Computed properties of MgPb2ZnTe4 (P3m1)

This crystal was built from MgHg2ZnTe4 (P3m1; itself made from ZnTe by substitution) by replacing Hg by Pb.

Method
r2SCAN: meta-GGA DFT (our DFT code), gave the structure
HSE06: hybrid DFT (our DFT code), at the r2SCAN geometry
PBEsol: plane-wave DFT (Quantum ESPRESSO), relaxed for itself

Computing times, on virtual CPUs of a shared AMD EPYC server
Method | k-points | One run
r2SCAN (our DFT code) | 10×10×3 | 2 min on 1 CPU
r2SCAN (VASP) | 10×10×3 | not given
PBEsol (Quantum ESPRESSO) | 10×10×3 | not given
TPSS (VASP) | 10×10×3 | not given
mTASK (VASP) | 10×10×3 | not given
r2SCAN0 (our DFT code) | 5×5×2 | 1.9 min on 4 CPUs
HSE06 (our DFT code) | 5×5×2 | 77 s on 2 CPUs
One run is the wall time to compute the 8-atom cell from scratch, at fixed geometry with those k-points, plus any analysis of its bands, orbitals and charges, which differs between methods.

A machine-learned potential finds that this structure, once disturbed, distorts and gains at least 48 meV per atom. Spin-orbit coupling is left out of the properties listed below, though the crystal holds Pb and Te.

Structure
The crystal is trigonal (P3m1). Its primitive cell in POSCAR format:
MgPb2ZnTe4
1.0
4.4754 0 0
-2.2377 3.8758 0
0 0 17.62
Mg Zn Te Pb
1 1 4 2
Direct
0.3333 0.6667 0.0016
0.3333 0.6667 0.5022
0.3333 0.6667 0.1669
0.6667 0.3333 0.4607
0.3333 0.6667 0.6585
0.6667 0.3333 0.9505
0.6667 0.3333 0.2588
0.6667 0.3333 0.7507

Stability
At 0 K, the machine-learned potential PET-OMAD-S finds a vibration that is very soft or unstable.

Properties
Band gap (eV): r2SCAN gives 1.03, HSE06 gives 1.29, PBEsol gives 0.66
Formation energy (eV/atom): r2SCAN gives −0.511, PBEsol gives −0.322
Volume per atom (Å³): r2SCAN gives 38.20, PBEsol gives 36.96
Harmonic-mean electron mass (m_e): r2SCAN gives 0.362, PBEsol gives 0.326
Harmonic-mean hole mass (m_e): r2SCAN gives 0.48

In r2SCAN the gap is indirect; the valence edge is mainly Te p. r2SCAN0 typically makes a semiconductor's gap 0.7 eV too wide. The hybrid r2SCAN0 in our DFT code disagrees on the band gap, giving 2.01 eV. mTASK in the program VASP disagrees on the band gap, giving 2.01 eV.